Relaxed structures: KNa2TlBrCl3

Biaxial strain was applied to KNa2TlBrCl3 in the (001) plane. Positive strain is tensile. Indices refer to the conventional cell of the ordered crystal (Pm). The atoms and the rest of the lattice relaxed, so that the only stress is the imposed one.

KNa2TlBrCl3 (Pm), relaxed in CAM-B3LYP:
{"group": "Pm", "cell": {"a": 7.423, "b": 4.294, "c": 7.606, "beta": 108.79}, "sites": [["Br", "1a", 0.2375, 0, 0.7166], ["Cl", "1a", 0.7689, 0, 0.291], ["Cl", "1b", 0.2533, 0.5, 0.2752], ["Cl", "1b", 0.7446, 0.5, 0.7181], ["K", "1a", 0.9934, 0, 0.004], ["Na", "1a", 0.508, 0, 0.4962], ["Na", "1b", 0.9893, 0.5, 0.4923], ["Tl", "1b", 0.505, 0.5, 0.0065]]}

KNa2TlBrCl3 (Pm), -3% biaxial strain in the (001) plane, relaxed in HSE06:
{"group": "Pm", "cell": {"a": 7.213, "b": 4.168, "c": 7.771, "beta": 107.91}, "sites": [["Br", "1a", 0.2393, 0, 0.7195], ["Cl", "1a", 0.7679, 0, 0.2895], ["Cl", "1b", 0.2549, 0.5, 0.2754], ["Cl", "1b", 0.7434, 0.5, 0.7188], ["K", "1a", 0.992, 0, 0.0033], ["Na", "1a", 0.507, 0, 0.4956], ["Na", "1b", 0.9901, 0.5, 0.4918], ["Tl", "1b", 0.5054, 0.5, 0.0063]]}

KNa2TlBrCl3 (Pm), -3% biaxial strain in the (001) plane, relaxed in PBEsol:
{"group": "Pm", "cell": {"a": 7.094, "b": 4.1, "c": 7.667, "beta": 107.87}, "sites": [["Br", "1a", 0.2405, 0, 0.7216], ["Cl", "1a", 0.7671, 0, 0.2878], ["Cl", "1b", 0.2554, 0.5, 0.2746], ["Cl", "1b", 0.7426, 0.5, 0.7194], ["K", "1a", 0.9911, 0, 0.003], ["Na", "1a", 0.5062, 0, 0.4948], ["Na", "1b", 0.9905, 0.5, 0.4919], ["Tl", "1b", 0.5065, 0.5, 0.007]]}

KNa2TlBrCl3 (Pm), -3% biaxial strain in the (001) plane, relaxed in r2SCAN:
{"group": "Pm", "cell": {"a": 7.12, "b": 4.115, "c": 7.755, "beta": 107.72}, "sites": [["Br", "1a", 0.2392, 0, 0.7194], ["Cl", "1a", 0.7687, 0, 0.2913], ["Cl", "1b", 0.2549, 0.5, 0.2757], ["Cl", "1b", 0.7424, 0.5, 0.7164], ["K", "1a", 0.9901, 0, 0.0025], ["Na", "1a", 0.506, 0, 0.4949], ["Na", "1b", 0.9911, 0.5, 0.4924], ["Tl", "1b", 0.5076, 0.5, 0.0074]]}

KNa2TlBrCl3 (Pm), -3% biaxial strain in the (001) plane, relaxed in CAM-B3LYP:
{"group": "Pm", "cell": {"a": 7.2, "b": 4.165, "c": 7.758, "beta": 107.87}, "sites": [["Br", "1a", 0.2376, 0, 0.717], ["Cl", "1a", 0.7691, 0, 0.2916], ["Cl", "1b", 0.2538, 0.5, 0.276], ["Cl", "1b", 0.7441, 0.5, 0.7175], ["K", "1a", 0.9922, 0, 0.0033], ["Na", "1a", 0.5073, 0, 0.4961], ["Na", "1b", 0.9901, 0.5, 0.492], ["Tl", "1b", 0.5059, 0.5, 0.0067]]}

KNa2TlBrCl3 (Pm), -1.5% biaxial strain in the (001) plane, relaxed in HSE06:
{"group": "Pm", "cell": {"a": 7.324, "b": 4.233, "c": 7.693, "beta": 108.38}, "sites": [["Br", "1a", 0.2393, 0, 0.7192], ["Cl", "1a", 0.7679, 0, 0.2893], ["Cl", "1b", 0.2547, 0.5, 0.2752], ["Cl", "1b", 0.7436, 0.5, 0.7191], ["K", "1a", 0.9926, 0, 0.0037], ["Na", "1a", 0.5073, 0, 0.4955], ["Na", "1b", 0.9896, 0.5, 0.4919], ["Tl", "1b", 0.505, 0.5, 0.0062]]}

KNa2TlBrCl3 (Pm), -1.5% biaxial strain in the (001) plane, relaxed in PBEsol:
{"group": "Pm", "cell": {"a": 7.203, "b": 4.163, "c": 7.581, "beta": 108.37}, "sites": [["Br", "1a", 0.2405, 0, 0.7213], ["Cl", "1a", 0.7671, 0, 0.2877], ["Cl", "1b", 0.2553, 0.5, 0.2746], ["Cl", "1b", 0.7427, 0.5, 0.7198], ["K", "1a", 0.9918, 0, 0.0032], ["Na", "1a", 0.5064, 0, 0.4947], ["Na", "1b", 0.9901, 0.5, 0.4919], ["Tl", "1b", 0.5061, 0.5, 0.0069]]}

KNa2TlBrCl3 (Pm), -1.5% biaxial strain in the (001) plane, relaxed in r2SCAN:
{"group": "Pm", "cell": {"a": 7.23, "b": 4.179, "c": 7.672, "beta": 108.2}, "sites": [["Br", "1a", 0.2392, 0, 0.7191], ["Cl", "1a", 0.7688, 0, 0.2911], ["Cl", "1b", 0.2547, 0.5, 0.2756], ["Cl", "1b", 0.7425, 0.5, 0.7168], ["K", "1a", 0.9908, 0, 0.0027], ["Na", "1a", 0.5062, 0, 0.4948], ["Na", "1b", 0.9908, 0.5, 0.4924], ["Tl", "1b", 0.5072, 0.5, 0.0074]]}

KNa2TlBrCl3 (Pm), -1.5% biaxial strain in the (001) plane, relaxed in CAM-B3LYP:
{"group": "Pm", "cell": {"a": 7.312, "b": 4.23, "c": 7.682, "beta": 108.33}, "sites": [["Br", "1a", 0.2375, 0, 0.7168], ["Cl", "1a", 0.769, 0, 0.2913], ["Cl", "1b", 0.2535, 0.5, 0.2757], ["Cl", "1b", 0.7443, 0.5, 0.7178], ["K", "1a", 0.9928, 0, 0.0036], ["Na", "1a", 0.5076, 0, 0.4961], ["Na", "1b", 0.9897, 0.5, 0.4921], ["Tl", "1b", 0.5054, 0.5, 0.0066]]}

KNa2TlBrCl3 (Pm), +1.5% biaxial strain in the (001) plane, relaxed in HSE06:
{"group": "Pm", "cell": {"a": 7.537, "b": 4.362, "c": 7.547, "beta": 109.35}, "sites": [["Br", "1a", 0.7189, 0, 0.2393], ["Cl", "1a", 0.2888, 0, 0.7677], ["Cl", "1b", 0.2743, 0.5, 0.2545], ["Cl", "1b", 0.7198, 0.5, 0.744], ["K", "1a", 0.0045, 0, 0.9939], ["Na", "1a", 0.4955, 0, 0.5079], ["Na", "1b", 0.4924, 0.5, 0.9885], ["Tl", "1b", 0.0059, 0.5, 0.5041]]}

KNa2TlBrCl3 (Pm), +1.5% biaxial strain in the (001) plane, relaxed in PBEsol:
{"group": "Pm", "cell": {"a": 7.404, "b": 4.29, "c": 7.423, "beta": 109.4}, "sites": [["Br", "1a", 0.7208, 0, 0.2407], ["Cl", "1a", 0.2873, 0, 0.767], ["Cl", "1b", 0.2741, 0.5, 0.2552], ["Cl", "1b", 0.7206, 0.5, 0.7428], ["K", "1a", 0.0039, 0, 0.9931], ["Na", "1a", 0.4944, 0, 0.5067], ["Na", "1b", 0.4922, 0.5, 0.9891], ["Tl", "1b", 0.0068, 0.5, 0.5054]]}

KNa2TlBrCl3 (Pm), +1.5% biaxial strain in the (001) plane, relaxed in r2SCAN:
{"group": "Pm", "cell": {"a": 7.451, "b": 4.306, "c": 7.503, "beta": 109.19}, "sites": [["Br", "1a", 0.2392, 0, 0.7188], ["Cl", "1a", 0.7687, 0, 0.2906], ["Cl", "1b", 0.2542, 0.5, 0.2751], ["Cl", "1b", 0.7427, 0.5, 0.7175], ["K", "1a", 0.9921, 0, 0.0033], ["Na", "1a", 0.5065, 0, 0.4946], ["Na", "1b", 0.9899, 0.5, 0.4926], ["Tl", "1b", 0.5065, 0.5, 0.0074]]}

KNa2TlBrCl3 (Pm), +1.5% biaxial strain in the (001) plane, relaxed in CAM-B3LYP:
{"group": "Pm", "cell": {"a": 7.53, "b": 4.359, "c": 7.534, "beta": 109.27}, "sites": [["Br", "1a", 0.7164, 0, 0.2376], ["Cl", "1a", 0.2906, 0, 0.7687], ["Cl", "1b", 0.2747, 0.5, 0.2531], ["Cl", "1b", 0.7185, 0.5, 0.7448], ["K", "1a", 0.0045, 0, 0.9941], ["Na", "1a", 0.4963, 0, 0.5084], ["Na", "1b", 0.4926, 0.5, 0.9888], ["Tl", "1b", 0.0064, 0.5, 0.5045]]}

KNa2TlBrCl3 (Pm), +3% biaxial strain in the (001) plane, relaxed in HSE06:
{"group": "Pm", "cell": {"a": 7.457, "b": 4.426, "c": 7.659, "beta": 109.86}, "sites": [["Br", "1a", 0.7188, 0, 0.2394], ["Cl", "1a", 0.2884, 0, 0.7675], ["Cl", "1b", 0.2737, 0.5, 0.2546], ["Cl", "1b", 0.7201, 0.5, 0.7443], ["K", "1a", 0.0051, 0, 0.9945], ["Na", "1a", 0.4955, 0, 0.5084], ["Na", "1b", 0.4928, 0.5, 0.9878], ["Tl", "1b", 0.0056, 0.5, 0.5036]]}

KNa2TlBrCl3 (Pm), +3% biaxial strain in the (001) plane, relaxed in PBEsol:
{"group": "Pm", "cell": {"a": 7.313, "b": 4.353, "c": 7.533, "beta": 109.95}, "sites": [["Br", "1a", 0.7206, 0, 0.2408], ["Cl", "1a", 0.2871, 0, 0.7668], ["Cl", "1b", 0.2736, 0.5, 0.2552], ["Cl", "1b", 0.721, 0.5, 0.7429], ["K", "1a", 0.0043, 0, 0.9937], ["Na", "1a", 0.4942, 0, 0.5069], ["Na", "1b", 0.4924, 0.5, 0.9886], ["Tl", "1b", 0.0066, 0.5, 0.5051]]}

KNa2TlBrCl3 (Pm), +3% biaxial strain in the (001) plane, relaxed in r2SCAN:
{"group": "Pm", "cell": {"a": 7.416, "b": 4.37, "c": 7.561, "beta": 109.71}, "sites": [["Br", "1a", 0.7188, 0, 0.2393], ["Cl", "1a", 0.2901, 0, 0.7686], ["Cl", "1b", 0.2746, 0.5, 0.2541], ["Cl", "1b", 0.7179, 0.5, 0.7429], ["K", "1a", 0.0037, 0, 0.9928], ["Na", "1a", 0.4946, 0, 0.5068], ["Na", "1b", 0.4928, 0.5, 0.9895], ["Tl", "1b", 0.0074, 0.5, 0.5061]]}

KNa2TlBrCl3 (Pm), +3% biaxial strain in the (001) plane, relaxed in CAM-B3LYP:
{"group": "Pm", "cell": {"a": 7.453, "b": 4.423, "c": 7.646, "beta": 109.76}, "sites": [["Br", "1a", 0.7163, 0, 0.2376], ["Cl", "1a", 0.2902, 0, 0.7684], ["Cl", "1b", 0.2739, 0.5, 0.2532], ["Cl", "1b", 0.7188, 0.5, 0.7452], ["K", "1a", 0.0051, 0, 0.9947], ["Na", "1a", 0.4964, 0, 0.509], ["Na", "1b", 0.4931, 0.5, 0.9881], ["Tl", "1b", 0.0062, 0.5, 0.504]]}

KNa2TlBrCl3 (Pm), +3% biaxial strain in the (001) plane, other dimensions held, relaxed in HSE06:
{"group": "Pm", "cell": {"a": 7.64, "b": 4.426, "c": 7.659, "beta": 109.38}, "sites": [["Br", "1a", 0.7199, 0, 0.2402], ["Cl", "1a", 0.2878, 0, 0.7669], ["Cl", "1b", 0.2721, 0.5, 0.2549], ["Cl", "1b", 0.7209, 0.5, 0.7447], ["K", "1a", 0.0052, 0, 0.9945], ["Na", "1a", 0.496, 0, 0.5092], ["Na", "1b", 0.4929, 0.5, 0.9871], ["Tl", "1b", 0.0051, 0.5, 0.5026]]}

KNa2TlBrCl3 (Pm), +3% biaxial strain in the (001) plane, other dimensions held, relaxed in PBEsol:
{"group": "Pm", "cell": {"a": 7.517, "b": 4.353, "c": 7.533, "beta": 109.4}, "sites": [["Br", "1a", 0.7221, 0, 0.2417], ["Cl", "1a", 0.2858, 0, 0.7658], ["Cl", "1b", 0.2722, 0.5, 0.2558], ["Cl", "1b", 0.7222, 0.5, 0.7433], ["K", "1a", 0.0045, 0, 0.9937], ["Na", "1a", 0.4949, 0, 0.5076], ["Na", "1b", 0.4924, 0.5, 0.988], ["Tl", "1b", 0.006, 0.5, 0.5041]]}

KNa2TlBrCl3 (Pm), +3% biaxial strain in the (001) plane, other dimensions held, relaxed in r2SCAN:
{"group": "Pm", "cell": {"a": 7.561, "b": 4.37, "c": 7.612, "beta": 109.21}, "sites": [["Br", "1a", 0.2399, 0, 0.7197], ["Cl", "1a", 0.7677, 0, 0.2891], ["Cl", "1b", 0.2546, 0.5, 0.2734], ["Cl", "1b", 0.7434, 0.5, 0.7191], ["K", "1a", 0.9929, 0, 0.0039], ["Na", "1a", 0.5076, 0, 0.4953], ["Na", "1b", 0.9889, 0.5, 0.4928], ["Tl", "1b", 0.5051, 0.5, 0.0067]]}

KNa2TlBrCl3 (Pm), +3% biaxial strain in the (001) plane, other dimensions held, relaxed in CAM-B3LYP:
{"group": "Pm", "cell": {"a": 7.63, "b": 4.423, "c": 7.646, "beta": 109.31}, "sites": [["Br", "1a", 0.7172, 0, 0.2383], ["Cl", "1a", 0.2897, 0, 0.7678], ["Cl", "1b", 0.2723, 0.5, 0.2533], ["Cl", "1b", 0.7196, 0.5, 0.7455], ["K", "1a", 0.0052, 0, 0.9948], ["Na", "1a", 0.497, 0, 0.5098], ["Na", "1b", 0.4932, 0.5, 0.9873], ["Tl", "1b", 0.0057, 0.5, 0.5031]]}
